Relaxed structures: Ge3N4

Biaxial strain was applied to Ge3N4 in the (0001) plane. Positive strain is tensile. The atoms and the rest of the lattice relaxed, so that the only stress is the imposed one.

Ge3N4 (P31c), relaxed in LDA (GPAW):
{"group": "P31c", "cell": {"a": 8.201, "c": 5.93}, "sites": [["Ge", "6c", 0.0827, 0.5104, 0.7734], ["Ge", "6c", 0.0852, 0.8318, 0.4758], ["N", "2a", 0, 0, 0.474], ["N", "2b", "1/3", "2/3", 0.8357], ["N", "6c", 0.0034, 0.6825, 0.7293], ["N", "6c", 0.0436, 0.3865, 0.5016]]}

Ge3N4 (P31c), +1.5% biaxial strain in the (0001) plane, relaxed in LDA (GPAW):
{"group": "P31c", "cell": {"a": 8.324, "c": 5.872}, "sites": [["Ge", "6c", 0.0845, 0.5133, 0.7737], ["Ge", "6c", 0.0877, 0.8348, 0.4754], ["N", "2a", 0, 0, 0.4744], ["N", "2b", "1/3", "2/3", 0.8341], ["N", "6c", 0.0081, 0.6861, 0.7313], ["N", "6c", 0.0441, 0.3878, 0.5002]]}

Ge3N4 (P31c), +3% biaxial strain in the (0001) plane, relaxed in LDA (GPAW):
{"group": "P31c", "cell": {"a": 8.447, "c": 5.817}, "sites": [["Ge", "6c", 0.0862, 0.5157, 0.7739], ["Ge", "6c", 0.0898, 0.8371, 0.475], ["N", "2a", 0, 0, 0.4745], ["N", "2b", "1/3", "2/3", 0.8326], ["N", "6c", 0.0126, 0.6894, 0.7335], ["N", "6c", 0.045, 0.3892, 0.4985]]}

Ge3N4 (P31c), +4.5% biaxial strain in the (0001) plane, relaxed in LDA (GPAW):
{"group": "P31c", "cell": {"a": 8.57, "c": 5.767}, "sites": [["Ge", "6c", 0.0879, 0.5178, 0.7258], ["Ge", "6c", 0.0914, 0.8389, 0.0254], ["N", "2a", 0, 0, 0.0256], ["N", "2b", "1/3", "2/3", 0.6683], ["N", "6c", 0.0166, 0.6921, 0.7643], ["N", "6c", 0.0461, 0.3906, 0.0032]]}

Ge3N4 (P31c), +4.5% biaxial strain in the (0001) plane, other dimensions held, relaxed in LDA (GPAW):
{"group": "P31c", "cell": {"a": 8.57, "c": 5.93}, "sites": [["Ge", "6c", 0.0862, 0.5154, 0.7289], ["Ge", "6c", 0.0893, 0.8368, 0.0223], ["N", "2a", 0, 0, 0.0223], ["N", "2b", "1/3", "2/3", 0.6781], ["N", "6c", 0.0169, 0.6931, 0.7619], ["N", "6c", 0.0449, 0.3897, 0.0034]]}
